Relaxed structures: TiCoSb

A uniaxial stress strained TiCoSb along [110]. Positive strain is tensile. The atoms and the rest of the lattice relaxed, so that the only stress is the imposed one.

TiCoSb (F-43m), relaxed in r2SCAN (our DFT code):
{"group": "F-43m", "cell": {"a": 5.853}, "sites": [["Co", "4c", 0.25, 0.25, 0.25], ["Sb", "4b", 0, 0, 0.5], ["Ti", "4a", 0, 0, 0]]}

TiCoSb (F-43m), relaxed in optB88-vdW (VASP):
{"group": "F-43m", "cell": {"a": 5.887}, "sites": [["Co", "4d", 0.25, 0.25, 0.75], ["Sb", "4b", 0, 0, 0.5], ["Ti", "4a", 0, 0, 0]]}

TiCoSb (F-43m), relaxed in r2SCAN-L (VASP):
{"group": "F-43m", "cell": {"a": 5.866}, "sites": [["Co", "4c", 0.25, 0.25, 0.25], ["Sb", "4b", 0, 0, 0.5], ["Ti", "4a", 0, 0, 0]]}

TiCoSb (F-43m), relaxed in rSCAN (VASP):
{"group": "F-43m", "cell": {"a": 5.847}, "sites": [["Co", "4d", 0.25, 0.25, 0.75], ["Sb", "4b", 0, 0, 0.5], ["Ti", "4a", 0, 0, 0]]}

TiCoSb (F-43m), -1% uniaxial strain along [110], relaxed in r2SCAN (our DFT code):
{"group": "Imm2", "cell": {"a": 4.097, "b": 4.154, "c": 5.864}, "sites": [["Co", "2b", 0, 0.5, 0.749], ["Sb", "2a", 0, 0, 0.501], ["Ti", "2a", 0, 0, 0]]}

TiCoSb (F-43m), -1% uniaxial strain along [110], relaxed in PBEsol (our DFT code):
{"group": "Imm2", "cell": {"a": 4.073, "b": 4.129, "c": 5.83}, "sites": [["Co", "2b", 0, 0.5, 0.749], ["Sb", "2a", 0, 0, 0.5011], ["Ti", "2a", 0, 0, 0.9999]]}

TiCoSb (F-43m), -1% uniaxial strain along [110], relaxed in optB88-vdW (VASP):
{"group": "Imm2", "cell": {"a": 4.121, "b": 4.179, "c": 5.9}, "sites": [["Co", "2b", 0, 0.5, 0.7489], ["Sb", "2a", 0, 0, 0.5011], ["Ti", "2a", 0, 0, 0]]}

TiCoSb (F-43m), -1% uniaxial strain along [110], relaxed in r2SCAN-L (VASP):
{"group": "Imm2", "cell": {"a": 4.106, "b": 4.163, "c": 5.879}, "sites": [["Co", "2b", 0, 0.5, 0.749], ["Sb", "2a", 0, 0, 0.5011], ["Ti", "2a", 0, 0, 0.9999]]}

TiCoSb (F-43m), -1% uniaxial strain along [110], relaxed in rSCAN (VASP):
{"group": "Imm2", "cell": {"a": 4.093, "b": 4.15, "c": 5.859}, "sites": [["Co", "2b", 0, 0.5, 0.749], ["Sb", "2a", 0, 0, 0.501], ["Ti", "2a", 0, 0, 0.9999]]}

TiCoSb (F-43m), -2% uniaxial strain along [110], relaxed in r2SCAN (our DFT code):
{"group": "Imm2", "cell": {"a": 4.056, "b": 4.169, "c": 5.877}, "sites": [["Co", "2b", 0, 0.5, 0.252], ["Sb", "2a", 0, 0, 0.498], ["Ti", "2a", 0, 0, 0]]}

TiCoSb (F-43m), -2% uniaxial strain along [110], relaxed in PBEsol (our DFT code):
{"group": "Imm2", "cell": {"a": 4.032, "b": 4.145, "c": 5.844}, "sites": [["Co", "2b", 0, 0.5, 0.252], ["Sb", "2a", 0, 0, 0.4978], ["Ti", "2a", 0, 0, 0.0002]]}

TiCoSb (F-43m), -2% uniaxial strain along [110], relaxed in optB88-vdW (VASP):
{"group": "Imm2", "cell": {"a": 4.08, "b": 4.195, "c": 5.914}, "sites": [["Co", "2b", 0, 0.5, 0.2521], ["Sb", "2a", 0, 0, 0.4978], ["Ti", "2a", 0, 0, 0.0001]]}

TiCoSb (F-43m), -2% uniaxial strain along [110], relaxed in r2SCAN-L (VASP):
{"group": "Imm2", "cell": {"a": 4.065, "b": 4.179, "c": 5.893}, "sites": [["Co", "2b", 0, 0.5, 0.2519], ["Sb", "2a", 0, 0, 0.4978], ["Ti", "2a", 0, 0, 0.0002]]}

TiCoSb (F-43m), -2% uniaxial strain along [110], relaxed in rSCAN (VASP):
{"group": "Imm2", "cell": {"a": 4.052, "b": 4.166, "c": 5.872}, "sites": [["Co", "2b", 0, 0.5, 0.7481], ["Sb", "2a", 0, 0, 0.5021], ["Ti", "2a", 0, 0, 0.9998]]}

TiCoSb (F-43m), -3% uniaxial strain along [110], relaxed in r2SCAN (our DFT code):
{"group": "Imm2", "cell": {"a": 4.014, "b": 4.185, "c": 5.891}, "sites": [["Co", "2b", 0, 0.5, 0.747], ["Sb", "2a", 0, 0, 0.5032], ["Ti", "2a", 0, 0, 0.9998]]}

TiCoSb (F-43m), -3% uniaxial strain along [110], relaxed in PBEsol (our DFT code):
{"group": "Imm2", "cell": {"a": 3.99, "b": 4.161, "c": 5.859}, "sites": [["Co", "2b", 0, 0.5, 0.747], ["Sb", "2a", 0, 0, 0.5034], ["Ti", "2a", 0, 0, 0.9995]]}

TiCoSb (F-43m), -3% uniaxial strain along [110], relaxed in optB88-vdW (VASP):
{"group": "Imm2", "cell": {"a": 4.038, "b": 4.212, "c": 5.929}, "sites": [["Co", "2b", 0, 0.5, 0.7469], ["Sb", "2a", 0, 0, 0.5035], ["Ti", "2a", 0, 0, 0.9996]]}

TiCoSb (F-43m), -3% uniaxial strain along [110], relaxed in r2SCAN-L (VASP):
{"group": "Imm2", "cell": {"a": 4.023, "b": 4.194, "c": 5.908}, "sites": [["Co", "2b", 0, 0.5, 0.2528], ["Sb", "2a", 0, 0, 0.4967], ["Ti", "2a", 0, 0, 0.0005]]}

TiCoSb (F-43m), -3% uniaxial strain along [110], relaxed in rSCAN (VASP):
{"group": "Imm2", "cell": {"a": 4.011, "b": 4.182, "c": 5.886}, "sites": [["Co", "2b", 0, 0.5, 0.7471], ["Sb", "2a", 0, 0, 0.5032], ["Ti", "2a", 0, 0, 0.9997]]}

TiCoSb (F-43m), -3% uniaxial strain along [110], other dimensions held, relaxed in r2SCAN (our DFT code):
{"group": "Imm2", "cell": {"a": 4.014, "b": 4.138, "c": 5.853}, "sites": [["Co", "2b", 0, 0.5, 0.2522], ["Sb", "2a", 0, 0, 0.4976], ["Ti", "2a", 0, 0, 0.0002]]}

TiCoSb (F-43m), -3% uniaxial strain along [110], other dimensions held, relaxed in PBEsol (our DFT code):
{"group": "Imm2", "cell": {"a": 3.99, "b": 4.114, "c": 5.818}, "sites": [["Co", "2b", 0, 0.5, 0.7479], ["Sb", "2a", 0, 0, 0.5026], ["Ti", "2a", 0, 0, 0.9995]]}

TiCoSb (F-43m), -3% uniaxial strain along [110], other dimensions held, relaxed in optB88-vdW (VASP):
{"group": "Imm2", "cell": {"a": 4.038, "b": 4.163, "c": 5.887}, "sites": [["Co", "2b", 0, 0.5, 0.7478], ["Sb", "2a", 0, 0, 0.5026], ["Ti", "2a", 0, 0, 0.9996]]}

TiCoSb (F-43m), -3% uniaxial strain along [110], other dimensions held, relaxed in r2SCAN-L (VASP):
{"group": "Imm2", "cell": {"a": 4.023, "b": 4.148, "c": 5.866}, "sites": [["Co", "2b", 0, 0.5, 0.2521], ["Sb", "2a", 0, 0, 0.4975], ["Ti", "2a", 0, 0, 0.0004]]}

TiCoSb (F-43m), -3% uniaxial strain along [110], other dimensions held, relaxed in rSCAN (VASP):
{"group": "Imm2", "cell": {"a": 4.011, "b": 4.135, "c": 5.847}, "sites": [["Co", "2b", 0, 0.5, 0.2521], ["Sb", "2a", 0, 0, 0.4976], ["Ti", "2a", 0, 0, 0.0003]]}
